Hexagonal Sr3ZrMn2O9 from first principles

The starting structure is that of Ba3ZrRu2O9 (P63/mmc), with Ru replaced by Mn, and Ba replaced by Sr.

VASP relaxed the atoms and the lattice in PBE+U, with PBE PAW potentials (O, Mn_pv, Sr_sv, Zr_sv), a 520 eV cutoff, Gaussian smearing of 0.05 eV, U = 3.9 eV on Mn d and 5×5×2 k-points along the computed cell's own vectors. r2SCAN was run once at that geometry, with no U, from the same starting spins. The spins are collinear and spin–orbit coupling is left out, so no moment has an orbital part. An atom's moment is the part within a sphere round it, so the atoms' moments needn't add up to the cell's. In a test, such moments on V to Ni lay typically 0.2 to 0.4 μB from measured ordered moments. In a test, a search of spin orders like the one below ended with antiparallel spins for three in four known antiferromagnets, and with parallel ones for seven in eight ferromagnets.

Computing times, on virtual CPUs of a shared server
Method | k-points | Work | Runs | Total CPU time
PBE+U (VASP) | 5×5×2 | 1 cell of 30 atoms, relaxed | 6 | 3.8 h
r2SCAN (VASP) | 5×5×2 | 1 cell of 30 atoms, fixed geometry | 1 | 59 min
A total includes any relaxation, mostly from another method's geometry, and further runs for band edges, spin states, other properties or references, whose cells and meshes can differ.

A machine-learned potential finds that the relaxed structure, once disturbed, distorts and gains about 9 meV per atom or more. The PBE+U formation energy is against the pure elements, each relaxed by the same method but with no U on Mn. It includes the fitted corrections of Wang et al. (2021) that the Materials Project uses: −0.687 eV for each O and −1.668 eV for each Mn. In a test on known compounds, such values lay typically 0.05 eV per atom from measured enthalpies, and over 0.18 in one case of ten. It doesn't show whether the crystal is stable against other compounds.

Property | Method and value
Net spin moment of the 30-atom cell | PBE+U gives 0.00 μB, r2SCAN gives 0.00 μB
Formation energy | PBE+U gives −2.921 eV/atom
Volume | PBE+U gives 12.88 Å³ per atom

In PBE+U the state given has antiparallel spins that cancel, and a gap at the computed k-points. Its spins started with sizes of 5 μB on Mn. The crystal was first relaxed from a start with parallel spins, and two other patterns of signs were then tried at that geometry. The lower lay 12 meV per atom of Mn below the first state, so it was relaxed in its turn and is the one given. The first had parallel spins, with a net moment of 12.00 μB for this cell. An order that wasn't tried may lie lower. The relaxation kept the symmetry of the atoms and their starting spins. Any distortions of under 0.02 Å were then averaged out.

The crystal is hexagonal (P63/mmc). Its 30-atom cell in extended XYZ format, in Å:
30
Lattice="5.6342 0 0 -2.8171 4.8793 0 0 0 14.0566" pbc="T T T"
O 4.186 0.836 12.837
O -1.369 4.043 1.219
O 2.817 0.14 10.542
O -1.369 4.043 5.809
O 1.369 4.043 5.809
O -1.287 2.51 3.514
O 1.448 0.836 8.248
O 2.817 3.208 8.248
O 1.448 0.836 12.837
O 1.53 2.37 10.542
O 1.287 2.51 3.514
O 4.186 0.836 8.248
O 0 4.739 3.514
O 4.104 2.37 10.542
O 1.369 4.043 1.219
O 0 1.672 1.219
O 0 1.672 5.809
O 2.817 3.208 12.837
Mn 2.817 1.626 11.814
Mn 0 3.253 4.785
Mn 2.817 1.626 9.271
Mn 0 3.253 2.243
Sr 2.817 1.626 5.598
Sr 0 3.253 8.458
Sr 0 3.253 12.627
Sr 2.817 1.626 1.43
Sr 0 0 10.542
Sr 0 0 3.514
Zr 0 0 0
Zr 0 0 7.028

Spin moments in μB, in the same order of atoms:
PBE+U: 0.00 0.00 0.00 0.00 0.00 0.00 0.00 0.00 0.00 0.00 0.00 0.00 0.00 0.00 0.00 0.00 0.00 0.00 2.99 2.99 −2.99 −2.99 0.00 0.00 0.00 0.00 0.00 0.00 0.00 0.00
r2SCAN: 0.03 −0.03 0.00 0.03 0.03 0.00 −0.03 −0.03 0.03 0.00 0.00 −0.03 0.00 0.00 −0.03 −0.03 0.03 0.03 2.78 2.78 −2.78 −2.78 0.00 0.00 0.00 0.00 0.00 0.00 0.00 0.00